Trigonal Mo4IrRhAl6 from first principles

This crystal was modelled from Nb2IrAl3 (P63/mmc) by replacing 50% of the Ir by Rh in an ordered pattern, then replacing Nb by Mo.

We optimised the atoms and lattice with plane-wave r2SCAN in VASP, keeping the symmetry. For comparison we relaxed it with PBEsol (GPAW) and the machine-learned potential PET-OMAD-S.

Computing times, on virtual CPUs of a shared Intel Xeon server
Method | k-points | One run
r2SCAN (VASP) | 8×8×4 | not given
r2SCAN (GPAW) | 8×8×4 | 15 min on 8 CPUs
PBEsol (GPAW) | 8×8×4 | 2.1 min on 6 CPUs
PET-OMAD-S | n/a | under 1 s on 1 CPU
One run is the wall time to compute the 12-atom cell from scratch, at fixed geometry with those k-points, plus any analysis of its bands, orbitals and charges, which differs between methods.

The density of states is a broadened average over interpolated bands, and can be 20% or more from the value at the Fermi level itself.

The crystal is trigonal (P-3m1). Its primitive cell in extended XYZ format, in Å:
12
Lattice="5.0917 0 0 -2.5458 4.4095 0 0 0 7.7377" pbc="T T T"
Al 2.546 2.901 1.92
Al 0 1.508 5.817
Al -1.24 3.655 5.817
Al 3.786 0.754 1.92
Al 1.306 0.754 1.92
Al 1.24 3.655 5.817
Mo 0 2.94 0.586
Mo 2.546 1.47 7.152
Mo 2.546 1.47 4.456
Mo 0 2.94 3.281
Rh 0 0 0
Ir 0 0 3.869

Formation energy (eV/atom): r2SCAN gives −0.481, PBEsol gives −0.393, PET-OMAD-S gives −0.412
Volume per atom (Å³): r2SCAN gives 14.48, PBEsol gives 14.39, PET-OMAD-S gives 14.33
Bulk modulus (GPa): PET-OMAD-S gives 198
Density of states within 0.4 eV of E_F (states/eV per atom): r2SCAN gives 0.48, PBEsol gives 0.52

It has no band gap in r2SCAN, and the states at the Fermi level are mainly Mo d.

At 0 K, PET-OMAD-S finds no imaginary vibration in a supercell of 48 atoms.